Relaxed structures: MgCdZnS3

In MgCdZnS3, every S atom was replaced by O, Se or Te. Each began in the structure of MgCdZnS3, and the atoms and the lattice relaxed within its symmetry.

MgCdZnSe3 (P3m1), unstable to distortion according to a learned potential, relaxed in PBEsol (VASP):
{"group": "P3m1", "cell": {"a": 3.857, "c": 9.483}, "sites": [["Cd", "1c", "2/3", "1/3", 0.6696], ["Mg", "1b", "1/3", "2/3", 0.3274], ["Se", "1a", 0, 0, 0.4912], ["Se", "1b", "1/3", "2/3", 0.8498], ["Se", "1c", "2/3", "1/3", 0.1583], ["Zn", "1a", 0, 0, 0.0037]]}

MgCdZnTe3 (P3m1), unstable to distortion according to a learned potential, relaxed in PBEsol (VASP):
{"group": "P3m1", "cell": {"a": 4.132, "c": 10.253}, "sites": [["Cd", "1c", "2/3", "1/3", 0.6706], ["Mg", "1b", "1/3", "2/3", 0.3283], ["Te", "1a", 0, 0, 0.4953], ["Te", "1b", "1/3", "2/3", 0.8474], ["Te", "1c", "2/3", "1/3", 0.1567], ["Zn", "1a", 0, 0, 0.0017]]}

MgCdZnSe3 (P3m1), held on the lattice of MgCdZnS3, relaxed in PBEsol (VASP):
{"group": "P3m1", "cell": {"a": 3.678, "c": 9.048}, "sites": [["Cd", "1c", "2/3", "1/3", 0.6689], ["Mg", "1b", "1/3", "2/3", 0.3265], ["Se", "1a", 0, 0, 0.4885], ["Se", "1b", "1/3", "2/3", 0.851], ["Se", "1c", "2/3", "1/3", 0.1601], ["Zn", "1a", 0, 0, 0.0049]]}
